Relaxed structures: MgMoO4

In MgMoO4, one O atom in 32 (site 1 of 5) was replaced by P or Se. All runs used one cell of 48 atoms, in which the atoms and the lattice relaxed.

P substituting for O (site 1 of 5) in MgMoO4 (C2/m), 1 in 32, spin-polarized, relaxed in HSE06:
48
Lattice="3.202 -4.754 6.7759 3.202 4.754 6.7759 -10.4777 0 0.0749" pbc="T T T"
P -9.066 0 0.108
Mo -3.001 0 0.705
O -0.223 -1.487 2.133
O -0.223 1.487 2.133
O -2.818 0 2.445
O -7.525 -1.35 2.747
Mg -9.118 0 2.679
O -7.525 1.35 2.747
Mo -6.287 -2.349 3.43
Mo -6.287 2.349 3.43
O -5.049 -1.374 4.141
O -5.049 1.374 4.141
Mg -3.438 0 4.385
O 0.744 0 4.46
O -7.144 -3.252 4.726
O -1.837 -1.462 4.738
O -1.837 1.462 4.738
O -7.144 3.252 4.726
Mo 0.907 0 6.183
O -3.149 -3.268 6.583
O 1.757 -1.422 6.628
O -3.472 0 6.553
O 1.757 1.422 6.628
O -3.149 3.268 6.583
Mg 3.1 -2.829 6.797
Mg -2 -1.701 6.834
Mg -2 1.701 6.834
Mg 3.1 2.829 6.797
O -5.972 -1.398 7.038
O -5.972 1.398 7.038
O -0.621 -3.294 7.051
O -0.688 0 7.09
O -0.621 3.294 7.051
Mo -5.068 0 7.478
O -2.264 -1.468 8.908
O -2.264 1.468 8.908
O -4.907 0 9.215
Mg -0.652 0 9.18
O 0.932 -1.373 9.467
O 0.932 1.373 9.467
Mo 2.156 -2.346 10.206
Mo 2.156 2.346 10.206
O 3.395 -1.361 10.904
O 3.395 1.361 10.904
O -1.007 0 11.081
Mg 4.996 0 11.118
Mo -0.606 0 12.766
O 4.962 0 13.3

P substituting for O (site 1 of 5) in MgMoO4 (C2/m), 1 in 32, spin-polarized, relaxed in PBEsol:
48
Lattice="3.1723 -4.7388 6.7478 3.1723 4.7388 6.7478 -10.4714 0 0.1175" pbc="T T T"
Mo -2.995 0 0.705
O -0.226 -1.461 2.1
O -0.226 1.461 2.1
O -2.813 0 2.46
Mg -9.13 0 2.665
O -7.549 -1.355 2.764
O -7.549 1.355 2.764
Mo -6.297 -2.357 3.454
Mo -6.297 2.357 3.454
O -5.057 -1.365 4.174
O -5.057 1.365 4.174
Mg -3.457 0 4.396
O 0.672 0 4.399
O -1.872 -1.455 4.744
O -1.872 1.455 4.744
O -7.155 -3.263 4.77
O -7.155 3.263 4.77
Mo 0.849 0 6.137
O 1.709 -1.432 6.584
O -3.482 0 6.552
O 1.709 1.432 6.584
O -3.187 -3.24 6.691
O -3.187 3.24 6.691
Mg 3.051 -2.832 6.772
Mg -2.031 -1.68 6.833
Mg -2.031 1.68 6.833
Mg 3.051 2.832 6.772
O -0.648 -3.268 7.008
O -6.003 -1.408 7.046
O -6.003 1.408 7.046
O -0.648 3.268 7.008
O -0.738 0 7.075
Mo -5.087 0 7.483
O -2.28 -1.442 8.908
O -2.28 1.442 8.908
O -4.912 0 9.235
Mg -0.675 0 9.165
O 0.897 -1.373 9.403
O 0.897 1.373 9.403
Mo 2.115 -2.36 10.164
Mo 2.115 2.36 10.164
O 3.363 -1.363 10.868
O 3.363 1.363 10.868
O -0.97 0 11.075
Mg 4.948 0 11.076
Mo -0.64 0 12.793
O 4.922 0 13.244
P -2.726 0 13.576

P substituting for O (site 1 of 5) in MgMoO4 (C2/m), 1 in 32, spin-polarized, relaxed in r2SCAN:
48
Lattice="3.1643 -4.7312 6.7551 3.1643 4.7312 6.7551 -10.4647 0 0.1269" pbc="T T T"
P -9.024 0 0.162
Mo -2.984 0 0.721
O -0.235 -1.467 2.113
O -0.235 1.467 2.113
O -2.807 0 2.476
Mg -9.133 0 2.712
O -7.548 -1.349 2.778
O -7.548 1.349 2.778
Mo -6.297 -2.354 3.462
Mo -6.297 2.354 3.462
O -5.047 -1.37 4.176
O -5.047 1.37 4.176
Mg -3.454 0 4.408
O 0.692 0 4.431
O -7.163 -3.248 4.78
O -1.859 -1.443 4.756
O -1.859 1.443 4.756
O -7.163 3.248 4.78
Mo 0.86 0 6.168
O -3.171 -3.234 6.604
O 1.713 -1.433 6.62
O -3.487 0 6.562
O 1.713 1.433 6.62
O -3.171 3.234 6.604
Mg 3.052 -2.838 6.771
Mg -2.029 -1.679 6.84
Mg -2.029 1.679 6.84
Mg 3.052 2.838 6.771
O -0.642 -3.258 7.04
O -0.642 3.258 7.04
O -6.002 -1.408 7.056
O -0.735 0 7.092
O -6.002 1.408 7.056
Mo -5.09 0 7.498
O -2.304 -1.45 8.902
O -2.304 1.45 8.902
Mg -0.703 0 9.171
O -4.923 0 9.25
O 0.865 -1.368 9.445
O 0.865 1.368 9.445
Mo 2.101 -2.35 10.186
Mo 2.101 2.35 10.186
O 3.352 -1.36 10.89
O 3.352 1.36 10.89
O -1.102 0 11.058
Mg 4.939 0 11.088
Mo -0.665 0 12.751
O 4.915 0 13.266

Se substituting for O (site 1 of 5) in MgMoO4 (C2/m), 1 in 32, relaxed in r2SCAN (second run):
48
Lattice="3.1968 -4.7133 6.8314 3.1968 4.7133 6.8314 -10.4588 0 0.0747" pbc="T T T"
Se -8.929 0 0.363
Mo -3.005 0 0.735
O -2.81 0 2.484
O -7.457 -1.337 2.848
Mg -9.011 0 2.808
O -7.457 1.337 2.848
Mo -1.047 -2.379 3.468
Mo -1.047 2.379 3.468
O -4.965 -1.41 4.21
O -4.965 1.41 4.21
Mg -3.41 0 4.435
O 0.764 0 4.534
O -7.142 -3.249 4.79
O -1.795 -1.393 4.782
O -1.795 1.393 4.782
O -7.142 3.249 4.79
O -3.104 -3.224 6.311
Mo 0.908 0 6.271
O -3.104 3.224 6.311
O -3.466 0 6.606
O 1.75 -1.435 6.741
O 1.75 1.435 6.741
Mg 3.066 -2.872 6.804
Mg 3.066 2.872 6.804
Mg -2.005 -1.678 6.867
Mg -2.005 1.678 6.867
O -0.648 -3.245 7.15
O -5.975 -1.418 7.08
O -5.975 1.418 7.08
O -0.648 3.245 7.15
O -0.705 0 7.152
Mo -5.076 0 7.532
O -2.275 -1.464 8.924
O -2.275 1.464 8.924
O 2.966 -3.236 8.978
O 2.966 3.236 8.978
Mg -0.675 0 9.23
O -4.908 0 9.282
O 0.879 -1.357 9.601
O 0.879 1.357 9.601
Mo -3.03 -2.337 10.323
Mo -3.03 2.337 10.323
O 3.406 -1.355 11.017
O 3.406 1.355 11.017
O -1.302 0 11.071
Mg 4.987 0 11.2
Mo -0.677 0 12.708
O 4.96 0 13.427
